Monoclinic Rb2LaBiTe3S from first principles

Rb2LaBiTe3S was modelled from Cs2LaBiSe4 (P2/m) by replacing Se by Te, then replacing Cs by Rb, then replacing 25% of the Te by S in an ordered pattern.

The geometry is from r2SCAN (our DFT code, 500 eV cutoff) under symmetry constraints. Values from the hybrid HSE06 (VASP) and PBEsol (our DFT code) follow a separate relaxation.

Computing times, on virtual CPUs of a shared AMD EPYC server
Method | k-points | One run
r2SCAN (our DFT code) | 4×6×3 | 92 s on 1 CPU
PBEsol (our DFT code) | 4×6×3 | 57 s on 1 CPU
HSE06 (VASP) | 2×4×2 | not given
CAM-B3LYP (our DFT code) | 2×4×2 | 2.3 min on 1 CPU
One run is the wall time to compute the 8-atom cell from scratch, at fixed geometry with those k-points, plus any analysis of its bands, orbitals and charges, which differs between methods. Semilocal runs correct the energies, forces and stresses of HSE06 (VASP) and CAM-B3LYP (our DFT code) for a coarse k-mesh, and a single run's time leaves them out.

Spin-orbit coupling is left out of the properties listed below, though the crystal holds Bi and Te. The formation energy's elemental references include the S8 molecule. The HSE06 k-mesh is coarse, which can put its gap about 0.05 eV off.

Property | Method and value
Band gap (eV) | r2SCAN gives 1.98, HSE06 gives 2.33, PBEsol gives 1.55
Formation energy (eV/atom) | r2SCAN gives −1.315, HSE06 gives −1.242, PBEsol gives −1.095
Volume per atom (Å³) | r2SCAN gives 38.06, HSE06 gives 37.89, PBEsol gives 36.34
Mean static permittivity | r2SCAN gives 18.9, PBEsol gives 21.4

In r2SCAN the gap is indirect; the valence edge is mainly Te p. CAM-B3LYP typically makes a semiconductor's gap 2.5 eV too wide. The hybrid CAM-B3LYP in our DFT code disagrees on the band gap, giving 4.57 eV.

At 0 K, r2SCAN finds no imaginary vibration at the zone centre, though the hybrid CAM-B3LYP in our DFT code finds a vibration that is very soft or unstable. Its r2SCAN energy of mixing from Rb2LaBiTe4 and Rb2LaBiS4 in the P2/m structure is +7 meV/atom.

The crystal is monoclinic (Pm). Its primitive cell in extended XYZ format, in Å:
8
Lattice="8.0457 0 -0.0058 0 4.5243 0 -2.7025 0 8.3662" pbc="T T T"
S -0.185 0 5.854
Te 5.323 0 2.475
Te 1.373 2.262 2.446
Te 3.963 2.262 5.967
Rb -2.647 0 8.338
Rb 1.179 2.262 8.185
La -1.202 2.262 4.457
Bi 2.821 0 4.091